Relaxed structures: MgCd3O4

In MgCd3O4, a fraction x of the Cd atoms was replaced by Zn. Every composition used one cell of 8 atoms with 3 of these sites, and the atoms and the lattice relaxed.

MgCd3O4 (Pmmm), relaxed in PBEsol (VASP):
{"group": "Pmmm", "cell": {"a": 3.236, "b": 4.616, "c": 6.561}, "sites": [["Cd", "1c", 0, 0, 0.5], ["Cd", "2t", 0.5, 0.5, 0.245], ["Mg", "1a", 0, 0, 0], ["O", "1e", 0, 0.5, 0], ["O", "1g", 0, 0.5, 0.5], ["O", "2s", 0.5, 0, 0.2242]]}

MgCd3O4 (Pmmm), relaxed in MS-B86bl (VASP):
{"group": "Pmmm", "cell": {"a": 3.273, "b": 4.671, "c": 6.642}, "sites": [["Cd", "1c", 0, 0, 0.5], ["Cd", "2t", 0.5, 0.5, 0.2447], ["Mg", "1a", 0, 0, 0], ["O", "1e", 0, 0.5, 0], ["O", "1g", 0, 0.5, 0.5], ["O", "2s", 0.5, 0, 0.2234]]}

MgCd3O4 (Pmmm), relaxed in AM05 (SIESTA):
{"group": "Pmmm", "cell": {"a": 3.249, "b": 4.625, "c": 6.569}, "sites": [["Cd", "1c", 0, 0, 0.5], ["Cd", "2t", 0.5, 0.5, 0.2454], ["Mg", "1a", 0, 0, 0], ["O", "1e", 0, 0.5, 0], ["O", "1g", 0, 0.5, 0.5], ["O", "2s", 0.5, 0, 0.2262]]}

MgZnCd2O4 (Pmmm), unstable to distortion according to a learned potential, relaxed in PBEsol (VASP):
{"group": "Pmmm", "cell": {"a": 3.208, "b": 4.523, "c": 6.395}, "sites": [["Cd", "2t", 0.5, 0.5, 0.2507], ["Mg", "1a", 0, 0, 0], ["O", "1e", 0, 0.5, 0], ["O", "1g", 0, 0.5, 0.5], ["O", "2s", 0.5, 0, 0.2468], ["Zn", "1c", 0, 0, 0.5]]}

MgZnCd2O4 (Pmmm), unstable to distortion according to a learned potential, relaxed in MS-B86bl (VASP):
{"group": "Pmmm", "cell": {"a": 3.245, "b": 4.574, "c": 6.474}, "sites": [["Cd", "2t", 0.5, 0.5, 0.2507], ["Mg", "1a", 0, 0, 0], ["O", "1e", 0, 0.5, 0], ["O", "1g", 0, 0.5, 0.5], ["O", "2s", 0.5, 0, 0.2456], ["Zn", "1c", 0, 0, 0.5]]}

MgZnCd2O4 (Pmmm), unstable to distortion according to a learned potential, relaxed in AM05 (SIESTA):
{"group": "Pmmm", "cell": {"a": 3.211, "b": 4.528, "c": 6.401}, "sites": [["Cd", "2t", 0.5, 0.5, 0.2514], ["Mg", "1a", 0, 0, 0], ["O", "1e", 0, 0.5, 0], ["O", "1g", 0, 0.5, 0.5], ["O", "2s", 0.5, 0, 0.249], ["Zn", "1c", 0, 0, 0.5]]}

MgZn2CdO4 (Pmmm), unstable to distortion according to a learned potential, relaxed in MS-B86bl (VASP):
{"group": "Pmmm", "cell": {"a": 3.101, "b": 4.444, "c": 6.305}, "sites": [["Cd", "1c", 0, 0, 0.5], ["Mg", "1a", 0, 0, 0], ["O", "1e", 0, 0.5, 0], ["O", "1g", 0, 0.5, 0.5], ["O", "2s", 0.5, 0, 0.2221], ["Zn", "2t", 0.5, 0.5, 0.2394]]}

MgZn3O4 (Pmmm), relaxed in PBEsol (VASP):
{"group": "Pmmm", "cell": {"a": 3.017, "b": 4.257, "c": 6.017}, "sites": [["Mg", "1a", 0, 0, 0], ["O", "1e", 0, 0.5, 0], ["O", "1g", 0, 0.5, 0.5], ["O", "2s", 0.5, 0, 0.2453], ["Zn", "1c", 0, 0, 0.5], ["Zn", "2t", 0.5, 0.5, 0.2497]]}

MgZn3O4 (Pmmm), relaxed in MS-B86bl (VASP):
{"group": "Pmmm", "cell": {"a": 3.055, "b": 4.304, "c": 6.092}, "sites": [["Mg", "1a", 0, 0, 0], ["O", "1e", 0, 0.5, 0], ["O", "1g", 0, 0.5, 0.5], ["O", "2s", 0.5, 0, 0.2447], ["Zn", "1c", 0, 0, 0.5], ["Zn", "2t", 0.5, 0.5, 0.2495]]}

MgZn3O4 (Pmmm), relaxed in AM05 (SIESTA):
{"group": "Pmmm", "cell": {"a": 3.019, "b": 4.262, "c": 6.015}, "sites": [["Mg", "1a", 0, 0, 0], ["O", "1e", 0, 0.5, 0], ["O", "1g", 0, 0.5, 0.5], ["O", "2s", 0.5, 0, 0.2468], ["Zn", "1c", 0, 0, 0.5], ["Zn", "2t", 0.5, 0.5, 0.2505]]}
